Relaxed structures: Zr3S3Se2Te

In Zr3S3Se2Te, every Zr atom was replaced by Ge, Mo, Sn or Hf. Each began in the structure of Zr3S3Se2Te, and the atoms and the lattice relaxed within its symmetry.

Zr3S3Se2Te (P3m1), relaxed in r2SCAN+rVV10 (our DFT code):
{"group": "P3m1", "cell": {"a": 3.756, "c": 18.437}, "sites": [["S", "1a", 0, 0, 0.2424], ["S", "1a", 0, 0, 0.9278], ["S", "1c", "2/3", "1/3", 0.0804], ["Se", "1c", "2/3", "1/3", 0.4045], ["Se", "1c", "2/3", "1/3", 0.7647], ["Te", "1a", 0, 0, 0.5775], ["Zr", "1b", "1/3", "2/3", 0.0042], ["Zr", "1b", "1/3", "2/3", 0.317], ["Zr", "1b", "1/3", "2/3", 0.6815]]}

Zr3S3Se2Te (P3m1), relaxed in vdW-DF3-opt2 (Quantum ESPRESSO):
{"group": "P3m1", "cell": {"a": 3.717, "c": 18.299}, "sites": [["S", "1a", 0, 0, 0.2402], ["S", "1a", 0, 0, 0.9262], ["S", "1c", "2/3", "1/3", 0.0826], ["Se", "1c", "2/3", "1/3", 0.4065], ["Se", "1c", "2/3", "1/3", 0.7673], ["Te", "1a", 0, 0, 0.5745], ["Zr", "1b", "1/3", "2/3", 0.0046], ["Zr", "1b", "1/3", "2/3", 0.3165], ["Zr", "1b", "1/3", "2/3", 0.6817]]}

Ge3S3Se2Te (P3m1), relaxed in r2SCAN+rVV10 (our DFT code):
{"group": "P3m1", "cell": {"a": 3.501, "c": 18.697}, "sites": [["Ge", "1b", "1/3", "2/3", 0.0056], ["Ge", "1b", "1/3", "2/3", 0.3153], ["Ge", "1b", "1/3", "2/3", 0.6896], ["S", "1a", 0, 0, 0.2424], ["S", "1a", 0, 0, 0.9323], ["S", "1c", "2/3", "1/3", 0.0781], ["Se", "1c", "2/3", "1/3", 0.3966], ["Se", "1c", "2/3", "1/3", 0.7679], ["Te", "1a", 0, 0, 0.5723]]}

Ge3S3Se2Te (P3m1), relaxed in rVV10 (our DFT code):
{"group": "P3m1", "cell": {"a": 3.581, "c": 18.561}, "sites": [["Ge", "1b", "1/3", "2/3", 0.0069], ["Ge", "1b", "1/3", "2/3", 0.3126], ["Ge", "1b", "1/3", "2/3", 0.6939], ["S", "1a", 0, 0, 0.2376], ["S", "1a", 0, 0, 0.9311], ["S", "1c", "2/3", "1/3", 0.0815], ["Se", "1c", "2/3", "1/3", 0.3975], ["Se", "1c", "2/3", "1/3", 0.7742], ["Te", "1a", 0, 0, 0.5648]]}

Ge3S3Se2Te (P3m1), relaxed in vdW-DF3-opt2 (Quantum ESPRESSO):
{"group": "P3m1", "cell": {"a": 3.517, "c": 18.332}, "sites": [["Ge", "1b", "1/3", "2/3", 0.006], ["Ge", "1b", "1/3", "2/3", 0.3148], ["Ge", "1b", "1/3", "2/3", 0.6908], ["S", "1a", 0, 0, 0.2394], ["S", "1a", 0, 0, 0.9297], ["S", "1c", "2/3", "1/3", 0.0811], ["Se", "1c", "2/3", "1/3", 0.4], ["Se", "1c", "2/3", "1/3", 0.772], ["Te", "1a", 0, 0, 0.5662]]}

Mo3S3Se2Te (P3m1), unstable to distortion according to a learned potential, relaxed in rVV10 (our DFT code):
{"group": "P3m1", "cell": {"a": 3.346, "c": 19.151}, "sites": [["Mo", "1b", "1/3", "2/3", 0.0061], ["Mo", "1b", "1/3", "2/3", 0.3091], ["Mo", "1b", "1/3", "2/3", 0.6865], ["S", "1a", 0, 0, 0.2307], ["S", "1a", 0, 0, 0.9263], ["S", "1c", "2/3", "1/3", 0.0858], ["Se", "1c", "2/3", "1/3", 0.4002], ["Se", "1c", "2/3", "1/3", 0.7742], ["Te", "1a", 0, 0, 0.5813]]}

Mo3S3Se2Te (P3m1), unstable to distortion according to a learned potential, relaxed in vdW-DF3-opt2 (Quantum ESPRESSO):
{"group": "P3m1", "cell": {"a": 3.278, "c": 19.072}, "sites": [["Mo", "1b", "1/3", "2/3", 0.0064], ["Mo", "1b", "1/3", "2/3", 0.3076], ["Mo", "1b", "1/3", "2/3", 0.6881], ["S", "1a", 0, 0, 0.2285], ["S", "1a", 0, 0, 0.926], ["S", "1c", "2/3", "1/3", 0.0867], ["Se", "1c", "2/3", "1/3", 0.3989], ["Se", "1c", "2/3", "1/3", 0.7755], ["Te", "1a", 0, 0, 0.5822]]}

Sn3S3Se2Te (P3m1), relaxed in r2SCAN+rVV10 (our DFT code):
{"group": "P3m1", "cell": {"a": 3.78, "c": 18.624}, "sites": [["S", "1a", 0, 0, 0.2396], ["S", "1a", 0, 0, 0.9285], ["S", "1c", "2/3", "1/3", 0.0816], ["Se", "1c", "2/3", "1/3", 0.4019], ["Se", "1c", "2/3", "1/3", 0.7665], ["Sn", "1b", "1/3", "2/3", 0.0053], ["Sn", "1b", "1/3", "2/3", 0.3164], ["Sn", "1b", "1/3", "2/3", 0.6813], ["Te", "1a", 0, 0, 0.579]]}

Sn3S3Se2Te (P3m1), relaxed in rVV10 (our DFT code):
{"group": "P3m1", "cell": {"a": 3.867, "c": 18.226}, "sites": [["S", "1a", 0, 0, 0.2339], ["S", "1a", 0, 0, 0.926], ["S", "1c", "2/3", "1/3", 0.0856], ["Se", "1c", "2/3", "1/3", 0.4038], ["Se", "1c", "2/3", "1/3", 0.7725], ["Sn", "1b", "1/3", "2/3", 0.0063], ["Sn", "1b", "1/3", "2/3", 0.3139], ["Sn", "1b", "1/3", "2/3", 0.6835], ["Te", "1a", 0, 0, 0.5744]]}

Sn3S3Se2Te (P3m1), relaxed in vdW-DF3-opt2 (Quantum ESPRESSO):
{"group": "P3m1", "cell": {"a": 3.802, "c": 18.182}, "sites": [["S", "1a", 0, 0, 0.2351], ["S", "1a", 0, 0, 0.926], ["S", "1c", "2/3", "1/3", 0.0854], ["Se", "1c", "2/3", "1/3", 0.4043], ["Se", "1c", "2/3", "1/3", 0.7711], ["Sn", "1b", "1/3", "2/3", 0.006], ["Sn", "1b", "1/3", "2/3", 0.3149], ["Sn", "1b", "1/3", "2/3", 0.6825], ["Te", "1a", 0, 0, 0.5747]]}

Hf3S3Se2Te (P3m1), relaxed in rVV10 (our DFT code):
{"group": "P3m1", "cell": {"a": 3.75, "c": 18.484}, "sites": [["Hf", "1b", "1/3", "2/3", 0.0047], ["Hf", "1b", "1/3", "2/3", 0.3158], ["Hf", "1b", "1/3", "2/3", 0.6821], ["S", "1a", 0, 0, 0.2408], ["S", "1a", 0, 0, 0.9277], ["S", "1c", "2/3", "1/3", 0.0813], ["Se", "1c", "2/3", "1/3", 0.4044], ["Se", "1c", "2/3", "1/3", 0.7665], ["Te", "1a", 0, 0, 0.5769]]}

Hf3S3Se2Te (P3m1), relaxed in vdW-DF3-opt2 (Quantum ESPRESSO):
{"group": "P3m1", "cell": {"a": 3.684, "c": 18.383}, "sites": [["Hf", "1b", "1/3", "2/3", 0.0047], ["Hf", "1b", "1/3", "2/3", 0.3165], ["Hf", "1b", "1/3", "2/3", 0.6815], ["S", "1a", 0, 0, 0.2409], ["S", "1a", 0, 0, 0.9272], ["S", "1c", "2/3", "1/3", 0.0818], ["Se", "1c", "2/3", "1/3", 0.4051], ["Se", "1c", "2/3", "1/3", 0.7661], ["Te", "1a", 0, 0, 0.5762]]}

Sn3S3Se2Te (P3m1), held on the lattice of Zr3S3Se2Te, relaxed in r2SCAN+rVV10 (our DFT code):
{"group": "P3m1", "cell": {"a": 3.755, "c": 18.44}, "sites": [["S", "1a", 0, 0, 0.2384], ["S", "1a", 0, 0, 0.9275], ["S", "1c", "2/3", "1/3", 0.0828], ["Se", "1c", "2/3", "1/3", 0.403], ["Se", "1c", "2/3", "1/3", 0.7677], ["Sn", "1b", "1/3", "2/3", 0.0054], ["Sn", "1b", "1/3", "2/3", 0.3162], ["Sn", "1b", "1/3", "2/3", 0.6813], ["Te", "1a", 0, 0, 0.5777]]}

Sn3S3Se2Te (P3m1), held on the lattice of Zr3S3Se2Te, relaxed in rVV10 (our DFT code):
{"group": "P3m1", "cell": {"a": 3.777, "c": 18.434}, "sites": [["S", "1a", 0, 0, 0.2342], ["S", "1a", 0, 0, 0.9248], ["S", "1c", "2/3", "1/3", 0.0857], ["Se", "1c", "2/3", "1/3", 0.4054], ["Se", "1c", "2/3", "1/3", 0.774], ["Sn", "1b", "1/3", "2/3", 0.0057], ["Sn", "1b", "1/3", "2/3", 0.3147], ["Sn", "1b", "1/3", "2/3", 0.6846], ["Te", "1a", 0, 0, 0.5709]]}

Sn3S3Se2Te (P3m1), held on the lattice of Zr3S3Se2Te, relaxed in vdW-DF3-opt2 (Quantum ESPRESSO):
{"group": "P3m1", "cell": {"a": 3.717, "c": 18.3}, "sites": [["S", "1a", 0, 0, 0.2353], ["S", "1a", 0, 0, 0.9242], ["S", "1c", "2/3", "1/3", 0.0857], ["Se", "1c", "2/3", "1/3", 0.4068], ["Se", "1c", "2/3", "1/3", 0.7727], ["Sn", "1b", "1/3", "2/3", 0.0054], ["Sn", "1b", "1/3", "2/3", 0.3161], ["Sn", "1b", "1/3", "2/3", 0.6832], ["Te", "1a", 0, 0, 0.5706]]}
